Monoclinic Ba4AsSe2I from first principles

This crystal was built from Ba4AsSe2Cl (P2/m) by replacing Cl by I.

Our DFT code relaxed the cell in HSE06, with our DFT code's soft PAW datasets, plane waves to 420 eV, Gaussian smearing of 0.02 eV. That geometry also served for GLLB-SC (GPAW). A copy was also relaxed with r2SCAN (our DFT code) and the machine-learned potential PET-MAD-S 1.6+D3(BJ).

Computing times, on virtual CPUs of a shared AMD EPYC server
Method | k-points | One run
HSE06 (our DFT code) | 3×5×3 | 56 s on 2 CPUs
r2SCAN (our DFT code) | 3×5×3 | 53 s on 1 CPU
GLLB-SC (GPAW) | 3×5×3 | not given
DSH (our DFT code) | 2×3×2 | 1.7 min on 1 CPU
PET-MAD-S 1.6+D3(BJ) | n/a | under 1 s on 1 CPU
One run is the wall time to compute the 8-atom cell from scratch, at fixed geometry with those k-points, plus any analysis of its bands, orbitals and charges, which differs between methods. One run of DSH (our DFT code) leaves out the run for its permittivity.

Spin-orbit coupling is left out of the properties listed below, though the crystal holds I. The formation energy's elemental references include the I2 molecule.

Property | Method and value
Band gap (eV) | HSE06 gives 0.99, r2SCAN gives 0.63, GLLB-SC gives 1.71
Formation energy (eV/atom) | HSE06 gives −1.946, r2SCAN gives −2.048, PET-MAD-S 1.6+D3(BJ) gives −2.112
Volume per atom (Å³) | HSE06 gives 38.85, r2SCAN gives 39.02, PET-MAD-S 1.6+D3(BJ) gives 37.95
Bulk modulus (GPa) | PET-MAD-S 1.6+D3(BJ) gives 35
Harmonic-mean electron mass (m_e) | r2SCAN gives 0.411
Harmonic-mean hole mass (m_e) | r2SCAN gives 0.55, GLLB-SC gives 0.62
Shear modulus (GPa) | PET-MAD-S 1.6+D3(BJ) gives 19
Debye temperature from elasticity (K) | PET-MAD-S 1.6+D3(BJ) gives 195

In HSE06 the gap is direct.

At 0 K, HSE06 finds no imaginary vibration at the zone centre.

The crystal is monoclinic, P2/m (No. 10), with a = 8.239 Å, b = 4.785 Å, c = 8.324 Å, β = 108.7°. Its sites are I 1f (0, 1/2, 1/2); As 1a (0, 0, 0); Se 1e (1/2, 1/2, 0), 1g (1/2, 0, 1/2); Ba 2m (0.734, 0, 0.222), 2n (0.251, 1/2, 0.234).